Relaxed structures: ScGe2SbTe5

Biaxial strain was applied to ScGe2SbTe5 in the (0001) plane. Positive strain is tensile. Indices refer to the conventional cell of the ordered crystal (P3m1). The atoms and the rest of the lattice relaxed, so that the only stress is the imposed one.

ScGe2SbTe5 (P3m1), -0.5% biaxial strain in the (0001) plane, relaxed in rev-vdW-DF2 (Quantum ESPRESSO):
{"group": "P3m1", "cell": {"a": 4.195, "c": 17.112}, "sites": [["Ge", "1b", "1/3", "2/3", 0.8966], ["Ge", "1c", "2/3", "1/3", 0.101], ["Sb", "1a", 0, 0, 0.6755], ["Sc", "1a", 0, 0, 0.3179], ["Te", "1a", 0, 0, 0.0072], ["Te", "1b", "1/3", "2/3", 0.2136], ["Te", "1b", "1/3", "2/3", 0.5752], ["Te", "1c", "2/3", "1/3", 0.4094], ["Te", "1c", "2/3", "1/3", 0.8036]]}

ScGe2SbTe5 (P3m1), +0.5% biaxial strain in the (0001) plane, relaxed in rev-vdW-DF2 (Quantum ESPRESSO):
{"group": "P3m1", "cell": {"a": 4.237, "c": 16.976}, "sites": [["Ge", "1b", "1/3", "2/3", 0.8964], ["Ge", "1c", "2/3", "1/3", 0.1007], ["Sb", "1a", 0, 0, 0.6758], ["Sc", "1a", 0, 0, 0.3179], ["Te", "1a", 0, 0, 0.0071], ["Te", "1b", "1/3", "2/3", 0.2138], ["Te", "1b", "1/3", "2/3", 0.5758], ["Te", "1c", "2/3", "1/3", 0.4089], ["Te", "1c", "2/3", "1/3", 0.8036]]}

ScGe2SbTe5 (P3m1), +1% biaxial strain in the (0001) plane, other dimensions held, relaxed in rev-vdW-DF2 (Quantum ESPRESSO):
{"group": "P3m1", "cell": {"a": 4.258, "c": 17.05}, "sites": [["Ge", "1b", "1/3", "2/3", 0.8966], ["Ge", "1c", "2/3", "1/3", 0.1007], ["Sb", "1a", 0, 0, 0.6764], ["Sc", "1a", 0, 0, 0.3173], ["Te", "1a", 0, 0, 0.0072], ["Te", "1b", "1/3", "2/3", 0.2133], ["Te", "1b", "1/3", "2/3", 0.577], ["Te", "1c", "2/3", "1/3", 0.4074], ["Te", "1c", "2/3", "1/3", 0.804]]}
